Relaxed structures: Al2Cu

One point defect at a time was put into Al2Cu: Al vacancy; N interstitial. The perfect cell has 24 atoms. Its lattice was held, and the atoms relaxed.

A neutral N interstitial in Al2Cu (I4/mcm), 24-atom cell, relaxed in r2SCAN (VASP):
{"group": "I-4m2", "cell": {"a": 8.469, "c": 9.626}, "sites": [["Al", "8i", 0, 0.154, 0.1201], ["Al", "8i", 0, 0.1596, 0.6274], ["Al", "8i", 0, 0.3254, 0.3727], ["Al", "8i", 0, 0.3425, 0.8775], ["Cu", "8g", 0.2496, 0.2496, 0.5], ["Cu", "8h", 0.2433, 0.2567, 0.75], ["N", "2c", 0, 0.5, 0.25]]}

A neutral N interstitial in Al2Cu (I4/mcm), 24-atom cell, relaxed in PBEsol (VASP):
{"group": "I-4m2", "cell": {"a": 8.482, "c": 9.664}, "sites": [["Al", "8i", 0, 0.1549, 0.1205], ["Al", "8i", 0, 0.1594, 0.6276], ["Al", "8i", 0, 0.3252, 0.3731], ["Al", "8i", 0, 0.343, 0.8783], ["Cu", "8g", 0.2496, 0.2496, 0.5], ["Cu", "8h", 0.2429, 0.2571, 0.75], ["N", "2c", 0, 0.5, 0.25]]}
